Trigonal Pd3AgSn from first principles

This crystal was derived from In3CuSn (Cm; itself made from In by substitution) by replacing Cu by Ag, then replacing In by Pd.

Method
Structure relaxed by PBEsol in the program VASP. Relaxed separately: the machine-learned potential PET-OMat-S.

Computing times, on virtual CPUs of a shared server
Method | k-points | One run
PBEsol (VASP) | 14×14×3 | 2.1 min on 1 CPU
SCAN (VASP) | 14×14×3 | 4.5 min on 2 CPUs
PET-OMat-S | n/a | under 1 s on 1 CPU
One run is the wall time to compute the 5-atom cell from scratch, at fixed geometry with those k-points, plus any analysis of its bands, orbitals and charges, which differs between methods.

The density of states is a broadened average over interpolated bands, and can be 20% or more from the value at the Fermi level itself.

Structure
The crystal is trigonal (R3m). Its primitive cell in extended XYZ format, in Å:
5
Lattice="2.5488 -1.472 -0.0611 2.5488 1.472 -0.0611 -1.4329 0 11.1457" pbc="T T T"
Ag 0.163 0 6.788
Pd 3.664 0 11.009
Pd 1.751 0 2.114
Pd 1.915 0 8.943
Sn 3.502 0 4.216

Properties
Property | PBEsol | PET-OMat-S
Formation energy (eV/atom) | 0.020 | 0.001
Volume per atom (Å³) | 16.68 | 17.67
Bulk modulus (GPa) | n/a | 100
Density of states at E_F (states/eV per atom) | 0.90 | n/a
Shear modulus (GPa) | n/a | 12
Debye temperature from elasticity (K) | n/a | 143
Highest phonon at Γ (cm⁻¹) | n/a | 192

It has no band gap in PBEsol, and the states at the Fermi level are mainly Pd d. Local-orbital PBE in the program CP2K disagrees on the Debye temperature from elasticity, giving 187 K.

Stability
At 0 K, local-orbital PBE in the program CP2K finds no imaginary vibration at the zone centre.